Crystal record: SnGeBi4Te8 (C2/m)

The starting structure is that of GeBi2Te4 (R-3m), with half of the Ge replaced by Sn in one ordered arrangement.

How was it computed?
The geometry is from rVV10 (our DFT code, 420 eV cutoff) under symmetry constraints. Single-point runs followed with the hybrid HSE06 (VASP) and r2SCAN+rVV10 (our DFT code).

Computing times, on virtual CPUs of a shared Intel Xeon (Granite Rapids) server
Method | k-points | One run
rVV10 (our DFT code) | 5×3×5 | 54 s on 8 CPUs
r2SCAN+rVV10 (our DFT code) | 5×3×5 | 2.7 min on 2 CPUs
HSE06 (VASP) | 3×2×3 | not given
One run is the wall time to compute the 14-atom cell from scratch, at fixed geometry with those k-points, plus any analysis of its bands, orbitals and charges, which differs between methods.

The HSE06 k-mesh misses a band edge, which was reached by a step of 0.14 eV along the rVV10 bands. Spin-orbit coupling is left out of the properties listed below, though the crystal holds Bi and Te. The geometry comes from the rVV10 functional, which tends to make lattice constants too large, by up to about 3%.

What does the calculation predict?
Property | Method and value
Band gap (eV) | rVV10 gives 0.40, HSE06 gives 0.77, r2SCAN+rVV10 gives 0.64
Formation energy (eV/atom) | rVV10 gives −0.219
Volume per atom (Å³) | rVV10 gives 34.74
Harmonic-mean electron mass (m_e) | rVV10 gives 0.117, r2SCAN+rVV10 gives 0.136

In rVV10 the gap is direct; the valence edge is mainly Te p; the conduction edge is mainly Bi p and Ge p.

Where are the atoms?
The crystal is monoclinic (C2/m). Its primitive cell in POSCAR format:
SnGeBi4Te8
1.0
0 4.472 0
-0.6892 0 7.7303
14.0748 -2.236 -0.0707
Ge Sn Te Bi
1 1 8 4
Direct
0 0 0
0.5 0.5 0
0.2011 0.0649 0.4021
0.2998 0.4297 0.5996
0.4373 0.1359 0.8746
0.0647 0.3454 0.1294
0.7002 0.5703 0.4004
0.7989 0.935 0.5979
0.9353 0.6546 0.8706
0.5627 0.8641 0.1254
0.6392 0.2123 0.2783
0.862 0.2851 0.724
0.138 0.7149 0.276
0.3608 0.7877 0.7217